Trigonal InGaAl6N8 from first principles

The starting structure is that of AlN (P6_3mc), with 1/8 of the Al replaced by In and 1/8 of the Al replaced by Ga in one ordered arrangement.

The geometry is from r2SCAN (our DFT code, 500 eV cutoff) under symmetry constraints. Single-point runs followed with G0W0@r2SCAN (VASP).

Computing times, on virtual CPUs of a shared AMD EPYC server
Method | k-points | One run
r2SCAN (our DFT code) | 10×10×1 | 34 s on 1 CPU
r2SCAN+SOC (our DFT code) | 10×10×1 | 66 s on 1 CPU
HSE06 (VASP) | 5×5×1 | not given
HISS (our DFT code) | 5×5×1 | 44 s on 1 CPU
G0W0@r2SCAN (VASP) | 5×5×1 | not given
evGW0@r2SCAN (VASP) | 4×4×1 | not given
One run is the wall time to compute the 16-atom cell from scratch, at fixed geometry with those k-points, plus any analysis of its bands, orbitals and charges, which differs between methods.

The G0W0@r2SCAN gap is rough, as its basis and k-mesh aren't fully converged. For the thermal conductivity, force constants were fitted to randomly displaced supercells, with k-meshes of their own, for the phonons' Boltzmann equation with three-phonon, four-phonon and isotope scattering. The crystal is perfect, ordered and at its 0 K volume, and conduction and scattering by electrons are left out. With r2SCAN or PBEsol, half of about 90 measured crystals came within a fifth and nine in ten within a factor of 2, not counting the softest and most anharmonic, for which no value is given. A random alloy can conduct several times less than an ordered one, and tens of times less if its masses differ widely. A learned potential lacks long-range dipole forces, and is typically 10 to 25% from DFT.

The crystal is trigonal (P3m1). Its primitive cell in POSCAR format:
InGaAl6N8
1.0
3.1642 0 0
-1.5821 2.7403 0
0 0 20.5363
N Al Ga In
8 6 1 1
Direct
0 0 0.209
0.6667 0.3333 0.0886
0 0 0.4805
0.6667 0.3333 0.3282
0 0 0.7273
0.6667 0.3333 0.6074
0 0 0.9681
0.6667 0.3333 0.8477
0 0 0.1169
0.6667 0.3333 0.2371
0 0 0.6351
0.6667 0.3333 0.7556
0 0 0.876
0.6667 0.3333 0.9965
0.6667 0.3333 0.5117
0 0 0.3742

At 0 K, r2SCAN finds no imaginary vibration at the zone centre.

Method | Band gap (eV) | Formation energy (eV/atom) | Volume per atom (Å³) | Mean lattice thermal conductivity at 300 K (W/(m K))
r2SCAN | 1.55 | −1.263 | 11.13 | 96.5
G0W0@r2SCAN | 2.58 | n/a | n/a | n/a

In r2SCAN the gap is direct; the valence edge is mainly N p. The self-consistent evGW0@r2SCAN in the program VASP gives a band gap of 2.58 eV.